Relaxed structures: SiO2

One point defect at a time was put into SiO2: O vacancy; Si vacancy; O interstitial. The perfect cell has 24 atoms. Its lattice was held, and the atoms relaxed.

A neutral O interstitial in SiO2 (P41212), 24-atom cell, relaxed in PBEsol (VASP):
25
Lattice="5.0461 5.0461 0 5.0461 -5.0461 0 -5.0461 0 -7.0372" pbc="T T T"
Si 1.534 -3.575 -6.931
O 1.327 -2.03 -6.466
O 1.38 3.071 -6.486
O 0.706 0.537 -6.214
O 1.35 -4.52 -5.631
Si 0.77 -0.885 -5.467
Si 1.014 4.039 -5.234
O -0.678 -1.3 -4.873
O 4.506 -1.209 -4.784
O 1.789 -0.467 -4.22
O 1.899 3.73 -3.918
O 2.109 -1.792 -3.631
Si 3.455 3.492 -3.551
Si 3.743 -1.59 -3.4
O 3.534 1.935 -3.128
O 4.118 -3.085 -2.926
O 3.864 4.455 -2.31
O 4.025 -0.496 -2.233
Si 3.986 1.081 -1.835
Si 4.057 -4.146 -1.703
O 5.475 1.622 -1.487
O 0.439 0.992 -0.974
O 7.932 1.243 -0.628
O 3.004 1.314 -0.56
Si 6.422 1.623 -0.178
